Relaxed structures: TaCoGe

A uniaxial stress strained TaCoGe along [001]. Positive strain is tensile. Indices refer to the conventional cell of the ordered crystal (P4/nmm). The atoms and the rest of the lattice relaxed, so that the only stress is the imposed one.

TaCoGe (P4/nmm), relaxed in r2SCAN+SOC:
{"group": "P4/nmm", "origin": 2, "cell": {"a": 3.673, "c": 6.205}, "sites": [["Co", "2a", 0.25, 0.75, 0], ["Ge", "2c", 0.25, 0.25, 0.2424], ["Ta", "2c", 0.25, 0.25, 0.6693]]}

TaCoGe (P4/nmm), relaxed in HISS:
{"group": "P4/nmm", "origin": 2, "cell": {"a": 3.648, "c": 6.149}, "sites": [["Co", "2a", 0.25, 0.75, 0], ["Ge", "2c", 0.25, 0.25, 0.2381], ["Ta", "2c", 0.25, 0.25, 0.6673]]}

TaCoGe (P4/nmm), -0.75% uniaxial strain along [001], relaxed in r2SCAN:
{"group": "P4/nmm", "origin": 2, "cell": {"a": 3.684, "c": 6.157}, "sites": [["Co", "2a", 0.25, 0.75, 0], ["Ge", "2c", 0.25, 0.25, 0.2438], ["Ta", "2c", 0.25, 0.25, 0.6717]]}

TaCoGe (P4/nmm), -0.75% uniaxial strain along [001], relaxed in PBEsol:
{"group": "P4/nmm", "origin": 2, "cell": {"a": 3.671, "c": 6.139}, "sites": [["Co", "2a", 0.25, 0.75, 0], ["Ge", "2c", 0.25, 0.25, 0.2444], ["Ta", "2c", 0.25, 0.25, 0.6721]]}

TaCoGe (P4/nmm), -0.75% uniaxial strain along [001], relaxed in r2SCAN+SOC:
{"group": "P4/nmm", "origin": 2, "cell": {"a": 3.682, "c": 6.158}, "sites": [["Co", "2a", 0.25, 0.75, 0], ["Ge", "2c", 0.25, 0.25, 0.2433], ["Ta", "2c", 0.25, 0.25, 0.671]]}

TaCoGe (P4/nmm), -0.75% uniaxial strain along [001], relaxed in HISS:
{"group": "P4/nmm", "origin": 2, "cell": {"a": 3.657, "c": 6.105}, "sites": [["Co", "2a", 0.25, 0.75, 0], ["Ge", "2c", 0.25, 0.25, 0.239], ["Ta", "2c", 0.25, 0.25, 0.6688]]}

TaCoGe (P4/nmm), +0.75% uniaxial strain along [001], relaxed in r2SCAN:
{"group": "P4/nmm", "origin": 2, "cell": {"a": 3.665, "c": 6.25}, "sites": [["Co", "2a", 0.25, 0.75, 0], ["Ge", "2c", 0.25, 0.25, 0.2417], ["Ta", "2c", 0.25, 0.25, 0.6681]]}

TaCoGe (P4/nmm), +0.75% uniaxial strain along [001], relaxed in PBEsol:
{"group": "P4/nmm", "origin": 2, "cell": {"a": 3.652, "c": 6.232}, "sites": [["Co", "2a", 0.25, 0.75, 0], ["Ge", "2c", 0.25, 0.25, 0.2427], ["Ta", "2c", 0.25, 0.25, 0.6686]]}

TaCoGe (P4/nmm), +0.75% uniaxial strain along [001], relaxed in r2SCAN+SOC:
{"group": "P4/nmm", "origin": 2, "cell": {"a": 3.664, "c": 6.251}, "sites": [["Co", "2a", 0.25, 0.75, 0], ["Ge", "2c", 0.25, 0.25, 0.2414], ["Ta", "2c", 0.25, 0.25, 0.6675]]}

TaCoGe (P4/nmm), +0.75% uniaxial strain along [001], relaxed in HISS:
{"group": "P4/nmm", "origin": 2, "cell": {"a": 3.64, "c": 6.197}, "sites": [["Co", "2a", 0.25, 0.75, 0], ["Ge", "2c", 0.25, 0.25, 0.237], ["Ta", "2c", 0.25, 0.25, 0.6656]]}

TaCoGe (P4/nmm), +1.5% uniaxial strain along [001], relaxed in r2SCAN:
{"group": "P4/nmm", "origin": 2, "cell": {"a": 3.656, "c": 6.297}, "sites": [["Co", "2a", 0.25, 0.75, 0], ["Ge", "2c", 0.25, 0.25, 0.2407], ["Ta", "2c", 0.25, 0.25, 0.6663]]}

TaCoGe (P4/nmm), +1.5% uniaxial strain along [001], relaxed in PBEsol:
{"group": "P4/nmm", "origin": 2, "cell": {"a": 3.643, "c": 6.279}, "sites": [["Co", "2a", 0.25, 0.75, 0], ["Ge", "2c", 0.25, 0.25, 0.2418], ["Ta", "2c", 0.25, 0.25, 0.6668]]}

TaCoGe (P4/nmm), +1.5% uniaxial strain along [001], relaxed in r2SCAN+SOC:
{"group": "P4/nmm", "origin": 2, "cell": {"a": 3.655, "c": 6.298}, "sites": [["Co", "2a", 0.25, 0.75, 0], ["Ge", "2c", 0.25, 0.25, 0.2404], ["Ta", "2c", 0.25, 0.25, 0.6657]]}

TaCoGe (P4/nmm), +1.5% uniaxial strain along [001], relaxed in HSE06:
{"group": "P4/nmm", "origin": 2, "cell": {"a": 3.648, "c": 6.276}, "sites": [["Co", "2a", 0.25, 0.75, 0], ["Ge", "2c", 0.25, 0.25, 0.2379], ["Ta", "2c", 0.25, 0.25, 0.6649]]}

TaCoGe (P4/nmm), +1.5% uniaxial strain along [001], relaxed in HISS:
{"group": "P4/nmm", "origin": 2, "cell": {"a": 3.631, "c": 6.243}, "sites": [["Co", "2a", 0.25, 0.75, 0], ["Ge", "2c", 0.25, 0.25, 0.2359], ["Ta", "2c", 0.25, 0.25, 0.664]]}

TaCoGe (P4/nmm), +1.5% uniaxial strain along [001], other dimensions held, relaxed in r2SCAN:
{"group": "P4/nmm", "origin": 2, "cell": {"a": 3.675, "c": 6.297}, "sites": [["Co", "2a", 0.25, 0.75, 0], ["Ge", "2c", 0.25, 0.25, 0.2413], ["Ta", "2c", 0.25, 0.25, 0.6678]]}

TaCoGe (P4/nmm), +1.5% uniaxial strain along [001], other dimensions held, relaxed in PBEsol:
{"group": "P4/nmm", "origin": 2, "cell": {"a": 3.661, "c": 6.279}, "sites": [["Co", "2a", 0.25, 0.75, 0], ["Ge", "2c", 0.25, 0.25, 0.2423], ["Ta", "2c", 0.25, 0.25, 0.6682]]}

TaCoGe (P4/nmm), +1.5% uniaxial strain along [001], other dimensions held, relaxed in r2SCAN+SOC:
{"group": "P4/nmm", "origin": 2, "cell": {"a": 3.673, "c": 6.298}, "sites": [["Co", "2a", 0.25, 0.75, 0], ["Ge", "2c", 0.25, 0.25, 0.2409], ["Ta", "2c", 0.25, 0.25, 0.6671]]}

TaCoGe (P4/nmm), +1.5% uniaxial strain along [001], other dimensions held, relaxed in HISS:
{"group": "P4/nmm", "origin": 2, "cell": {"a": 3.648, "c": 6.243}, "sites": [["Co", "2a", 0.25, 0.75, 0], ["Ge", "2c", 0.25, 0.25, 0.2363], ["Ta", "2c", 0.25, 0.25, 0.6649]]}
